Relaxed structures: MoSiC2

Hydrostatic pressure was applied to MoSiC2. The atoms and the lattice relaxed at each pressure.

MoSiC2 (P-4m2), relaxed in AM05 (Quantum ESPRESSO):
{"group": "P-4m2", "cell": {"a": 3.117, "c": 4.774}, "sites": [["C", "2g", 0, 0.5, 0.7291], ["Mo", "1b", 0.5, 0.5, 0], ["Si", "1d", 0, 0, 0.5]]}

MoSiC2 (P-4m2), relaxed in TPSS (VASP):
{"group": "P-4m2", "cell": {"a": 3.126, "c": 4.822}, "sites": [["C", "2g", 0, 0.5, 0.7249], ["Mo", "1b", 0.5, 0.5, 0], ["Si", "1d", 0, 0, 0.5]]}

MoSiC2 (P-4m2), at 2.5 GPa, relaxed in r2SCAN (VASP):
{"group": "P-4m2", "cell": {"a": 3.117, "c": 4.783}, "sites": [["C", "2g", 0, 0.5, 0.7262], ["Mo", "1b", 0.5, 0.5, 0], ["Si", "1d", 0, 0, 0.5]]}

MoSiC2 (P-4m2), at 2.5 GPa, relaxed in PBEsol (VASP):
{"group": "P-4m2", "cell": {"a": 3.105, "c": 4.766}, "sites": [["C", "2g", 0, 0.5, 0.7282], ["Mo", "1b", 0.5, 0.5, 0], ["Si", "1d", 0, 0, 0.5]]}

MoSiC2 (P-4m2), at 2.5 GPa, relaxed in AM05 (Quantum ESPRESSO):
{"group": "P-4m2", "cell": {"a": 3.104, "c": 4.761}, "sites": [["C", "2g", 0, 0.5, 0.7286], ["Mo", "1b", 0.5, 0.5, 0], ["Si", "1d", 0, 0, 0.5]]}

MoSiC2 (P-4m2), at 2.5 GPa, relaxed in TPSS (VASP):
{"group": "P-4m2", "cell": {"a": 3.111, "c": 4.81}, "sites": [["C", "2g", 0, 0.5, 0.7244], ["Mo", "1b", 0.5, 0.5, 0], ["Si", "1d", 0, 0, 0.5]]}

MoSiC2 (P-4m2), at 2.5 GPa, relaxed in LDA (CP2K):
{"group": "P-4m2", "cell": {"a": 3.079, "c": 4.747}, "sites": [["C", "2g", 0, 0.5, 0.726], ["Mo", "1b", 0.5, 0.5, 0], ["Si", "1d", 0, 0, 0.5]]}

MoSiC2 (P-4m2), at 5 GPa, relaxed in r2SCAN (VASP):
{"group": "P-4m2", "cell": {"a": 3.104, "c": 4.772}, "sites": [["C", "2g", 0, 0.5, 0.7257], ["Mo", "1b", 0.5, 0.5, 0], ["Si", "1d", 0, 0, 0.5]]}

MoSiC2 (P-4m2), at 5 GPa, relaxed in PBEsol (VASP):
{"group": "P-4m2", "cell": {"a": 3.092, "c": 4.755}, "sites": [["C", "2g", 0, 0.5, 0.7276], ["Mo", "1b", 0.5, 0.5, 0], ["Si", "1d", 0, 0, 0.5]]}

MoSiC2 (P-4m2), at 5 GPa, relaxed in AM05 (Quantum ESPRESSO):
{"group": "P-4m2", "cell": {"a": 3.091, "c": 4.75}, "sites": [["C", "2g", 0, 0.5, 0.7281], ["Mo", "1b", 0.5, 0.5, 0], ["Si", "1d", 0, 0, 0.5]]}

MoSiC2 (P-4m2), at 5 GPa, relaxed in TPSS (VASP):
{"group": "P-4m2", "cell": {"a": 3.097, "c": 4.799}, "sites": [["C", "2g", 0, 0.5, 0.7239], ["Mo", "1b", 0.5, 0.5, 0], ["Si", "1d", 0, 0, 0.5]]}

MoSiC2 (P-4m2), at 5 GPa, relaxed in LDA (CP2K):
{"group": "P-4m2", "cell": {"a": 3.066, "c": 4.737}, "sites": [["C", "2g", 0, 0.5, 0.7255], ["Mo", "1b", 0.5, 0.5, 0], ["Si", "1d", 0, 0, 0.5]]}

MoSiC2 (P-4m2), at 7.5 GPa, relaxed in r2SCAN (VASP):
{"group": "P-4m2", "cell": {"a": 3.091, "c": 4.762}, "sites": [["C", "2g", 0, 0.5, 0.7252], ["Mo", "1b", 0.5, 0.5, 0], ["Si", "1d", 0, 0, 0.5]]}

MoSiC2 (P-4m2), at 7.5 GPa, relaxed in PBEsol (VASP):
{"group": "P-4m2", "cell": {"a": 3.079, "c": 4.745}, "sites": [["C", "2g", 0, 0.5, 0.7271], ["Mo", "1b", 0.5, 0.5, 0], ["Si", "1d", 0, 0, 0.5]]}

MoSiC2 (P-4m2), at 7.5 GPa, relaxed in AM05 (Quantum ESPRESSO):
{"group": "P-4m2", "cell": {"a": 3.078, "c": 4.74}, "sites": [["C", "2g", 0, 0.5, 0.7276], ["Mo", "1b", 0.5, 0.5, 0], ["Si", "1d", 0, 0, 0.5]]}

MoSiC2 (P-4m2), at 7.5 GPa, relaxed in TPSS (VASP):
{"group": "P-4m2", "cell": {"a": 3.084, "c": 4.789}, "sites": [["C", "2g", 0, 0.5, 0.7234], ["Mo", "1b", 0.5, 0.5, 0], ["Si", "1d", 0, 0, 0.5]]}

MoSiC2 (P-4m2), at 7.5 GPa, relaxed in LDA (CP2K):
{"group": "P-4m2", "cell": {"a": 3.054, "c": 4.728}, "sites": [["C", "2g", 0, 0.5, 0.725], ["Mo", "1b", 0.5, 0.5, 0], ["Si", "1d", 0, 0, 0.5]]}
